Computed properties of Nb3ZrN4 (P-6m2)

This crystal was derived from Hf3ZrN4 (P-6m2; itself made from HfN by substitution) by replacing Hf by Nb.

We optimised the atoms and lattice with plane-wave PBEsol, keeping the symmetry. For comparison we relaxed it with the machine-learned potential SevenNet-0 and r2SCAN.

Computing times, on virtual CPUs of a shared Intel Xeon (Granite Rapids) server
Method | k-points | One run
PBEsol | 14×14×4 | 61 s on 1 CPU
r2SCAN | 14×14×4 | 48 s on 1 CPU
SevenNet-0 | n/a | under 1 s on 1 CPU
One run is the wall time to compute the 8-atom cell from scratch, at fixed geometry with those k-points, plus any analysis of its bands, orbitals and charges, which differs between methods.

The resistivity is only the part that phonons cause in a perfect, ordered crystal, by the Boltzmann equation with harmonic phonons and no thermal expansion. In tests, half of 39 compounds measured 1.2 to 2 times PBEsol's, in part from their defects. A third measured more, carbides often several times as much, and a few somewhat less. The mean over directions is the inverse of the mean conductivity, and is near a polycrystal's value.

Formation energy (eV/atom): PBEsol gives −1.448, SevenNet-0 gives −1.184, r2SCAN gives −1.438
Volume per atom (Å³): PBEsol gives 10.73, SevenNet-0 gives 11.21, r2SCAN gives 10.96
Resistivity from phonons at 300 K (mean over directions), in μΩ cm: PBEsol gives 23.5
Bulk modulus (GPa): PBEsol gives 320, SevenNet-0 gives 305, r2SCAN gives 311

It has no band gap in PBEsol, and the states at the Fermi level are mainly Nb d and Zr d.

At 0 K, PBEsol finds no imaginary vibration in a supercell of 144 atoms, though SevenNet-0 finds it unstable, with imaginary vibration in a supercell of 32 atoms (down to 70i cm⁻¹).

{"space_group": "P-6m2 (No. 187)", "abc_angstrom": [2.999, 2.999, 11.022], "angles": [90, 90, 120], "sites": [["N", "2i", 0.6667, 0.3333, 0.1239], ["N", "2i", 0.6667, 0.3333, 0.3687], ["Zr", "1b", 0, 0, 0.5], ["Nb", "2h", 0.3333, 0.6667, 0.2493], ["Nb", "1a", 0, 0, 0]]}